Relaxed structures: AuCuV2Se4

Hydrostatic pressure was applied to AuCuV2Se4. The atoms and the lattice relaxed at each pressure.

AuCuV2Se4 (P-6m2), unstable to distortion according to a learned potential, relaxed in PBE (VASP):
{"group": "P-6m2", "cell": {"a": 3.361, "c": 15.85}, "sites": [["Au", "1c", "1/3", "2/3", 0], ["Cu", "1f", "2/3", "1/3", 0.5], ["Se", "2h", "1/3", "2/3", 0.158], ["Se", "2i", "2/3", "1/3", 0.354], ["V", "2g", 0, 0, 0.2554]]}

AuCuV2Se4 (P-6m2), at 5 GPa, relaxed in PBE (VASP):
{"group": "P-6m2", "cell": {"a": 3.253, "c": 15.824}, "sites": [["Au", "1c", "1/3", "2/3", 0], ["Cu", "1f", "2/3", "1/3", 0.5], ["Se", "2h", "1/3", "2/3", 0.1569], ["Se", "2i", "2/3", "1/3", 0.3555], ["V", "2g", 0, 0, 0.2556]]}

AuCuV2Se4 (P-6m2), at 10 GPa, relaxed in PBE (VASP):
{"group": "P-6m2", "cell": {"a": 3.176, "c": 15.779}, "sites": [["Au", "1c", "1/3", "2/3", 0], ["Cu", "1f", "2/3", "1/3", 0.5], ["Se", "2h", "1/3", "2/3", 0.1561], ["Se", "2i", "2/3", "1/3", 0.3567], ["V", "2g", 0, 0, 0.2558]]}

AuCuV2Se4 (P-6m2), at 15 GPa, relaxed in PBE (VASP):
{"group": "P-6m2", "cell": {"a": 3.116, "c": 15.729}, "sites": [["Au", "1c", "1/3", "2/3", 0], ["Cu", "1f", "2/3", "1/3", 0.5], ["Se", "2h", "1/3", "2/3", 0.1554], ["Se", "2i", "2/3", "1/3", 0.3575], ["V", "2g", 0, 0, 0.2559]]}
